Relaxed structures: B2NP

In B2NP, every B atom was replaced by Al or Ga. Each began in the structure of B2NP, and the atoms and the lattice relaxed within its symmetry.

B2NP (Pmma), unstable to distortion according to a learned potential, relaxed in rev-vdW-DF2 (VASP):
{"group": "Pmma", "cell": {"a": 6.744, "b": 2.833, "c": 5.047}, "sites": [["B", "2e", 0.25, 0, 0.9627], ["B", "2f", 0.25, 0.5, 0.5473], ["N", "2e", 0.25, 0, 0.6744], ["P", "2f", 0.25, 0.5, 0.1767]]}

Ga2NP (Pmma), unstable to distortion according to a learned potential, relaxed in r2SCAN+D3(BJ) (VASP) (doubtful: the cells may differ in a second way, such as a distortion that only some of them made, so their differences needn't come from the stated change):
{"group": "Pmma", "cell": {"a": 5.462, "b": 3.581, "c": 6.366}, "sites": [["Ga", "2e", 0.25, 0, 0.1323], ["Ga", "2f", 0.25, 0.5, 0.7095], ["N", "2e", 0.25, 0, 0.8402], ["P", "2f", 0.25, 0.5, 0.3383]]}

Ga2NP (Pmma), unstable to distortion according to a learned potential, relaxed in rev-vdW-DF2 (VASP) (doubtful: the cells may differ in a second way, such as a distortion that only some of them made, so their differences needn't come from the stated change):
{"group": "Pmma", "cell": {"a": 5.484, "b": 3.617, "c": 6.44}, "sites": [["Ga", "2e", 0.25, 0, 0.1311], ["Ga", "2f", 0.25, 0.5, 0.71], ["N", "2e", 0.25, 0, 0.8399], ["P", "2f", 0.25, 0.5, 0.3379]]}
